Relaxed structures: In2TeSe

In In2TeSe, every In atom was replaced by Al or Ga. Each began in the structure of In2TeSe, and the atoms and the lattice relaxed within its symmetry.

In2TeSe (P3m1), relaxed in PBEsol+D3 (GPAW):
{"group": "P3m1", "cell": {"a": 4.138, "c": 16.528}, "sites": [["In", "1b", "1/3", "2/3", 0.4303], ["In", "1b", "1/3", "2/3", 0.5959], ["In", "1c", "2/3", "1/3", 0.0697], ["In", "1c", "2/3", "1/3", 0.904], ["Se", "1a", 0, 0, 0.8326], ["Se", "1c", "2/3", "1/3", 0.667], ["Te", "1a", 0, 0, 0.1576], ["Te", "1c", "2/3", "1/3", 0.3429]]}

In2TeSe (P3m1), relaxed in BEEF-vdW (VASP):
{"group": "P3m1", "cell": {"a": 4.285, "c": 18.338}, "sites": [["In", "1b", "1/3", "2/3", 0.4332], ["In", "1b", "1/3", "2/3", 0.5891], ["In", "1c", "2/3", "1/3", 0.0668], ["In", "1c", "2/3", "1/3", 0.9109], ["Se", "1a", 0, 0, 0.8459], ["Se", "1c", "2/3", "1/3", 0.654], ["Te", "1a", 0, 0, 0.1467], ["Te", "1c", "2/3", "1/3", 0.3534]]}

In2TeSe (P3m1), relaxed in r2SCAN+rVV10 (VASP):
{"group": "P3m1", "cell": {"a": 4.176, "c": 17.265}, "sites": [["In", "1b", "1/3", "2/3", 0.4332], ["In", "1b", "1/3", "2/3", 0.5945], ["In", "1c", "2/3", "1/3", 0.0667], ["In", "1c", "2/3", "1/3", 0.9054], ["Se", "1a", 0, 0, 0.8371], ["Se", "1c", "2/3", "1/3", 0.663], ["Te", "1a", 0, 0, 0.1513], ["Te", "1c", "2/3", "1/3", 0.3488]]}

In2TeSe (P3m1), relaxed in HSE06+D3 (VASP):
{"group": "P3m1", "cell": {"a": 4.183, "c": 17.566}, "sites": [["In", "1b", "1/3", "2/3", 0.433], ["In", "1b", "1/3", "2/3", 0.5917], ["In", "1c", "2/3", "1/3", 0.067], ["In", "1c", "2/3", "1/3", 0.9082], ["Se", "1a", 0, 0, 0.8422], ["Se", "1c", "2/3", "1/3", 0.6578], ["Te", "1a", 0, 0, 0.1488], ["Te", "1c", "2/3", "1/3", 0.3513]]}

In2TeSe (P3m1), relaxed in sX-LDA (VASP):
{"group": "P3m1", "cell": {"a": 4.149, "c": 16.934}, "sites": [["In", "1b", "1/3", "2/3", 0.4314], ["In", "1b", "1/3", "2/3", 0.5958], ["In", "1c", "2/3", "1/3", 0.0685], ["In", "1c", "2/3", "1/3", 0.9041], ["Se", "1a", 0, 0, 0.8361], ["Se", "1c", "2/3", "1/3", 0.664], ["Te", "1a", 0, 0, 0.1534], ["Te", "1c", "2/3", "1/3", 0.3468]]}

In2TeSe (P3m1), relaxed in vdW-DF (SIESTA):
{"group": "P3m1", "cell": {"a": 4.376, "c": 18.097}, "sites": [["In", "1b", "1/3", "2/3", 0.4336], ["In", "1b", "1/3", "2/3", 0.5934], ["In", "1c", "2/3", "1/3", 0.0664], ["In", "1c", "2/3", "1/3", 0.9066], ["Se", "1a", 0, 0, 0.8402], ["Se", "1c", "2/3", "1/3", 0.6597], ["Te", "1a", 0, 0, 0.1478], ["Te", "1c", "2/3", "1/3", 0.3524]]}

Al2TeSe (P3m1), relaxed in r2SCAN+D3(BJ) (VASP):
{"group": "P3m1", "cell": {"a": 3.913, "c": 16.851}, "sites": [["Al", "1b", "1/3", "2/3", 0.4372], ["Al", "1b", "1/3", "2/3", 0.5891], ["Al", "1c", "2/3", "1/3", 0.0628], ["Al", "1c", "2/3", "1/3", 0.9108], ["Se", "1a", 0, 0, 0.8481], ["Se", "1c", "2/3", "1/3", 0.6519], ["Te", "1a", 0, 0, 0.1424], ["Te", "1c", "2/3", "1/3", 0.3576]]}

Al2TeSe (P3m1), relaxed in rev-vdW-DF2 (VASP):
{"group": "P3m1", "cell": {"a": 3.936, "c": 16.755}, "sites": [["Al", "1b", "1/3", "2/3", 0.4361], ["Al", "1b", "1/3", "2/3", 0.5895], ["Al", "1c", "2/3", "1/3", 0.0639], ["Al", "1c", "2/3", "1/3", 0.9104], ["Se", "1a", 0, 0, 0.8455], ["Se", "1c", "2/3", "1/3", 0.6545], ["Te", "1a", 0, 0, 0.1455], ["Te", "1c", "2/3", "1/3", 0.3546]]}

Al2TeSe (P3m1), relaxed in PBEsol+D3 (GPAW):
{"group": "P3m1", "cell": {"a": 3.884, "c": 16.454}, "sites": [["Al", "1b", "1/3", "2/3", 0.4357], ["Al", "1b", "1/3", "2/3", 0.5905], ["Al", "1c", "2/3", "1/3", 0.0642], ["Al", "1c", "2/3", "1/3", 0.9094], ["Se", "1a", 0, 0, 0.8435], ["Se", "1c", "2/3", "1/3", 0.6566], ["Te", "1a", 0, 0, 0.147], ["Te", "1c", "2/3", "1/3", 0.353]]}

Al2TeSe (P3m1), relaxed in BEEF-vdW (VASP):
{"group": "P3m1", "cell": {"a": 3.976, "c": 17.787}, "sites": [["Al", "1b", "1/3", "2/3", 0.4395], ["Al", "1b", "1/3", "2/3", 0.5847], ["Al", "1c", "2/3", "1/3", 0.0604], ["Al", "1c", "2/3", "1/3", 0.9153], ["Se", "1a", 0, 0, 0.8547], ["Se", "1c", "2/3", "1/3", 0.6453], ["Te", "1a", 0, 0, 0.1366], ["Te", "1c", "2/3", "1/3", 0.3634]]}

Al2TeSe (P3m1), relaxed in r2SCAN+rVV10 (VASP):
{"group": "P3m1", "cell": {"a": 3.919, "c": 16.874}, "sites": [["Al", "1b", "1/3", "2/3", 0.4374], ["Al", "1b", "1/3", "2/3", 0.5895], ["Al", "1c", "2/3", "1/3", 0.0625], ["Al", "1c", "2/3", "1/3", 0.9105], ["Se", "1a", 0, 0, 0.8476], ["Se", "1c", "2/3", "1/3", 0.6524], ["Te", "1a", 0, 0, 0.1423], ["Te", "1c", "2/3", "1/3", 0.3578]]}

Al2TeSe (P3m1), relaxed in HSE06+D3 (VASP):
{"group": "P3m1", "cell": {"a": 3.906, "c": 17.189}, "sites": [["Al", "1b", "1/3", "2/3", 0.4377], ["Al", "1b", "1/3", "2/3", 0.5867], ["Al", "1c", "2/3", "1/3", 0.0623], ["Al", "1c", "2/3", "1/3", 0.9133], ["Se", "1a", 0, 0, 0.8516], ["Se", "1c", "2/3", "1/3", 0.6484], ["Te", "1a", 0, 0, 0.1403], ["Te", "1c", "2/3", "1/3", 0.3598]]}

Al2TeSe (P3m1), relaxed in sX-LDA (VASP):
{"group": "P3m1", "cell": {"a": 3.866, "c": 16.607}, "sites": [["Al", "1b", "1/3", "2/3", 0.4366], ["Al", "1b", "1/3", "2/3", 0.5895], ["Al", "1c", "2/3", "1/3", 0.0634], ["Al", "1c", "2/3", "1/3", 0.9104], ["Se", "1a", 0, 0, 0.8475], ["Se", "1c", "2/3", "1/3", 0.6525], ["Te", "1a", 0, 0, 0.1434], ["Te", "1c", "2/3", "1/3", 0.3566]]}

Al2TeSe (P3m1), relaxed in vdW-DF (SIESTA):
{"group": "P3m1", "cell": {"a": 4.053, "c": 17.584}, "sites": [["Al", "1b", "1/3", "2/3", 0.4393], ["Al", "1b", "1/3", "2/3", 0.5872], ["Al", "1c", "2/3", "1/3", 0.0606], ["Al", "1c", "2/3", "1/3", 0.9128], ["Se", "1a", 0, 0, 0.8509], ["Se", "1c", "2/3", "1/3", 0.6492], ["Te", "1a", 0, 0, 0.1376], ["Te", "1c", "2/3", "1/3", 0.3624]]}

Ga2TeSe (P3m1), relaxed in r2SCAN+D3(BJ) (VASP):
{"group": "P3m1", "cell": {"a": 3.922, "c": 16.407}, "sites": [["Ga", "1b", "1/3", "2/3", 0.4391], ["Ga", "1b", "1/3", "2/3", 0.587], ["Ga", "1c", "2/3", "1/3", 0.0609], ["Ga", "1c", "2/3", "1/3", 0.9129], ["Se", "1a", 0, 0, 0.8472], ["Se", "1c", "2/3", "1/3", 0.6528], ["Te", "1a", 0, 0, 0.1416], ["Te", "1c", "2/3", "1/3", 0.3585]]}

Ga2TeSe (P3m1), relaxed in rev-vdW-DF2 (VASP):
{"group": "P3m1", "cell": {"a": 3.959, "c": 16.341}, "sites": [["Ga", "1b", "1/3", "2/3", 0.4378], ["Ga", "1b", "1/3", "2/3", 0.5877], ["Ga", "1c", "2/3", "1/3", 0.0622], ["Ga", "1c", "2/3", "1/3", 0.9122], ["Se", "1a", 0, 0, 0.8447], ["Se", "1c", "2/3", "1/3", 0.6552], ["Te", "1a", 0, 0, 0.1446], ["Te", "1c", "2/3", "1/3", 0.3556]]}

Ga2TeSe (P3m1), relaxed in PBEsol+D3 (GPAW):
{"group": "P3m1", "cell": {"a": 3.907, "c": 15.897}, "sites": [["Ga", "1b", "1/3", "2/3", 0.4367], ["Ga", "1b", "1/3", "2/3", 0.5888], ["Ga", "1c", "2/3", "1/3", 0.0633], ["Ga", "1c", "2/3", "1/3", 0.9111], ["Se", "1a", 0, 0, 0.8424], ["Se", "1c", "2/3", "1/3", 0.6575], ["Te", "1a", 0, 0, 0.1471], ["Te", "1c", "2/3", "1/3", 0.3531]]}

Ga2TeSe (P3m1), relaxed in BEEF-vdW (VASP):
{"group": "P3m1", "cell": {"a": 4.018, "c": 17.483}, "sites": [["Ga", "1b", "1/3", "2/3", 0.4411], ["Ga", "1b", "1/3", "2/3", 0.5836], ["Ga", "1c", "2/3", "1/3", 0.0589], ["Ga", "1c", "2/3", "1/3", 0.9164], ["Se", "1a", 0, 0, 0.8536], ["Se", "1c", "2/3", "1/3", 0.6464], ["Te", "1a", 0, 0, 0.1356], ["Te", "1c", "2/3", "1/3", 0.3644]]}

Ga2TeSe (P3m1), relaxed in r2SCAN+rVV10 (VASP):
{"group": "P3m1", "cell": {"a": 3.926, "c": 16.405}, "sites": [["Ga", "1b", "1/3", "2/3", 0.4391], ["Ga", "1b", "1/3", "2/3", 0.5872], ["Ga", "1c", "2/3", "1/3", 0.0608], ["Ga", "1c", "2/3", "1/3", 0.9128], ["Se", "1a", 0, 0, 0.8468], ["Se", "1c", "2/3", "1/3", 0.6531], ["Te", "1a", 0, 0, 0.1416], ["Te", "1c", "2/3", "1/3", 0.3584]]}

Ga2TeSe (P3m1), relaxed in HSE06+D3 (VASP):
{"group": "P3m1", "cell": {"a": 3.924, "c": 16.7}, "sites": [["Ga", "1b", "1/3", "2/3", 0.4385], ["Ga", "1b", "1/3", "2/3", 0.585], ["Ga", "1c", "2/3", "1/3", 0.0615], ["Ga", "1c", "2/3", "1/3", 0.915], ["Se", "1a", 0, 0, 0.8505], ["Se", "1c", "2/3", "1/3", 0.6495], ["Te", "1a", 0, 0, 0.1407], ["Te", "1c", "2/3", "1/3", 0.3594]]}

Ga2TeSe (P3m1), relaxed in sX-LDA (VASP):
{"group": "P3m1", "cell": {"a": 3.897, "c": 16.235}, "sites": [["Ga", "1b", "1/3", "2/3", 0.4374], ["Ga", "1b", "1/3", "2/3", 0.5881], ["Ga", "1c", "2/3", "1/3", 0.0626], ["Ga", "1c", "2/3", "1/3", 0.9119], ["Se", "1a", 0, 0, 0.8462], ["Se", "1c", "2/3", "1/3", 0.6538], ["Te", "1a", 0, 0, 0.1438], ["Te", "1c", "2/3", "1/3", 0.3562]]}

Ga2TeSe (P3m1), relaxed in vdW-DF (SIESTA):
{"group": "P3m1", "cell": {"a": 4.12, "c": 17.349}, "sites": [["Ga", "1b", "1/3", "2/3", 0.4395], ["Ga", "1b", "1/3", "2/3", 0.5854], ["Ga", "1c", "2/3", "1/3", 0.0605], ["Ga", "1c", "2/3", "1/3", 0.9146], ["Se", "1a", 0, 0, 0.8506], ["Se", "1c", "2/3", "1/3", 0.6494], ["Te", "1a", 0, 0, 0.1383], ["Te", "1c", "2/3", "1/3", 0.3617]]}
